Relaxed structures: SrCa3Mg

In SrCa3Mg, one Sr atom in 6 was replaced by Sc, Y or Eu. All runs used one cell of 30 atoms, in which the atoms and the lattice relaxed.

SrCa3Mg (Pm-3m), relaxed in PBEsol (our DFT code):
{"group": "Pm-3m", "cell": {"a": 8.372}, "sites": [["Ca", "1b", 0.5, 0.5, 0.5], ["Ca", "8g", 0.2226, 0.2226, 0.2226], ["Mg", "3d", 0, 0, 0.5], ["Sr", "3c", 0, 0.5, 0.5]]}

SrCa3Mg (Pm-3m), relaxed in vdW-DF (SIESTA):
{"group": "Pm-3m", "cell": {"a": 8.416}, "sites": [["Ca", "1b", 0.5, 0.5, 0.5], ["Ca", "8g", 0.2238, 0.2238, 0.2238], ["Mg", "3d", 0, 0, 0.5], ["Sr", "3c", 0, 0.5, 0.5]]}

Sc substituting for Sr in SrCa3Mg (Pm-3m), 1 in 6, relaxed in PBEsol (our DFT code):
{"group": "I4/mmm", "cell": {"a": 11.319, "c": 17.886}, "sites": [["Ca", "4e", 0, 0, 0.2629], ["Ca", "16n", 0, 0.2456, 0.1077], ["Ca", "16n", 0, 0.2931, 0.3939], ["Mg", "4d", 0, 0.5, 0.25], ["Mg", "8h", 0.2472, 0.2472, 0], ["Sc", "2a", 0, 0, 0], ["Sr", "2b", 0, 0, 0.5], ["Sr", "8f", 0.25, 0.25, 0.25]]}

Y substituting for Sr in SrCa3Mg (Pm-3m), 1 in 6, relaxed in PBEsol (our DFT code):
{"group": "I4/mmm", "cell": {"a": 11.433, "c": 17.643}, "sites": [["Ca", "4e", 0, 0, 0.2559], ["Ca", "16n", 0, 0.2562, 0.1092], ["Ca", "16n", 0, 0.2857, 0.3922], ["Mg", "4d", 0, 0.5, 0.25], ["Mg", "8h", 0.2463, 0.2463, 0], ["Sr", "2b", 0, 0, 0.5], ["Sr", "8f", 0.25, 0.25, 0.25], ["Y", "2a", 0, 0, 0]]}

Y substituting for Sr in SrCa3Mg (Pm-3m), 1 in 6, relaxed in vdW-DF (SIESTA):
{"group": "I4/mmm", "cell": {"a": 11.675, "c": 17.228}, "sites": [["Ca", "4e", 0, 0, 0.2529], ["Ca", "16n", 0, 0.26, 0.1099], ["Ca", "16n", 0, 0.2828, 0.3902], ["Mg", "4d", 0, 0.5, 0.25], ["Mg", "8h", 0.2473, 0.2473, 0], ["Sr", "2b", 0, 0, 0.5], ["Sr", "8f", 0.25, 0.25, 0.25], ["Y", "2a", 0, 0, 0]]}

Eu substituting for Sr in SrCa3Mg (Pm-3m), 1 in 6, spin-polarized, relaxed in PBEsol (our DFT code):
{"group": "I4/mmm", "cell": {"a": 11.583, "c": 17.318}, "sites": [["Ca", "4e", 0, 0, 0.2527], ["Ca", "16n", 0, 0.2656, 0.1098], ["Ca", "16n", 0, 0.2812, 0.3907], ["Eu", "2a", 0, 0, 0], ["Mg", "4d", 0, 0.5, 0.25], ["Mg", "8h", 0.2489, 0.2489, 0], ["Sr", "2b", 0, 0, 0.5], ["Sr", "8f", 0.25, 0.25, 0.25]]}
